Crystal record: Co6Fe4NiPt (Fmm2)

Co6Fe4NiPt was derived from Mn3Fe2Ni (Pmm2; itself made from Fe by substitution) by replacing Mn by Co, then replacing 50% of the Ni by Pt in an ordered pattern.

PBEsol: plane-wave DFT, gave the structure
SevenNet-l3i5: machine-learned potential, relaxed for itself
r2SCAN: meta-GGA DFT, at the PBEsol geometry

Computing times, on virtual CPUs of a shared Intel Xeon (Granite Rapids) server
Method | k-points | One run
PBEsol | 8×8×8 | 1.8 min on 16 CPUs
r2SCAN | 8×8×8 | 8.3 min on 4 CPUs
SevenNet-l3i5 | n/a | under 1 s on 1 CPU
One run is the wall time to compute the 12-atom cell from scratch, at fixed geometry with those k-points, plus any analysis of its bands, orbitals and charges, which differs between methods.

The density of states is a broadened average over interpolated bands, and can be 20% or more from the value at the Fermi level itself. The spins were started parallel, and another order may lie lower.

data_Co6Fe4NiPt
_symmetry_space_group_name_H-M 'Fmm2'
_symmetry_Int_Tables_number 42
_cell_length_a 5.012
_cell_length_b 7.05
_cell_length_c 15.15
_cell_angle_alpha 90
_cell_angle_beta 90
_cell_angle_gamma 90
loop_
_atom_site_label
_atom_site_fract_x
_atom_site_fract_y
_atom_site_fract_z
Co1 0.25 0.25 0.0058
Co2 0 0 0.7445
Co3 0 0 0.2479
Co4 0.25 0.25 0.1671
Fe1 0.25 0.25 0.3286
Fe2 0 0 0.5831
Fe3 0 0 0.087
Pt1 0 0 0.9173
Ni1 0 0 0.4171

At 0 K, SevenNet-l3i5 finds almost no stiffness against one strain. Its PBEsol energy of mixing from Co3Fe2Ni and Co3Fe2Pt in the Pmm2 structure is −4 meV/atom.

Method | Formation energy (eV/atom) | Spin moment per atom (μB) | Volume per atom (Å³) | Density of states within 0.4 eV of E_F (states/eV per atom)
PBEsol | 0.010 | 1.73 | 11.15 | 1.16
SevenNet-l3i5 | −0.089 | n/a | 11.44 | n/a
r2SCAN | n/a | 1.91 | n/a | 0.81

It has no band gap in PBEsol, and the states at the Fermi level are mainly Co d and Fe d.